Relaxed structures: FeCoPd2

Films of FeCoPd2 with (110) faces were cut to different thicknesses. Each has the bulk's composition, and bare surfaces. Indices refer to the conventional cell of the ordered crystal (Pmmm). On the tetragonal axes of the simpler crystal in which Fe and Co aren't told apart, (110) is of the type {101}. The in-plane lattice was held at the bulk's, and all atoms relaxed.

The (110) surface of FeCoPd2 (Pmmm), 8.8 Å film, spin-polarized, relaxed in PBE:
16
Lattice="5.3891 0 0 0 4.6265 0 0 0 19.5631" pbc="T T F"
Pd 1.355 0.819 6.464
Pd 4.034 0.819 6.464
Fe 0 3.105 6.623
Co 2.695 3.062 6.642
Fe 0 1.552 8.609
Co 2.695 1.589 8.561
Pd 1.361 3.894 8.742
Pd 4.028 3.894 8.742
Pd 1.361 2.189 10.821
Pd 4.028 2.189 10.821
Fe 0 4.531 10.954
Co 2.695 4.494 11.002
Fe 0 2.978 12.94
Co 2.695 3.021 12.921
Pd 1.355 0.638 13.099
Pd 4.034 0.638 13.099
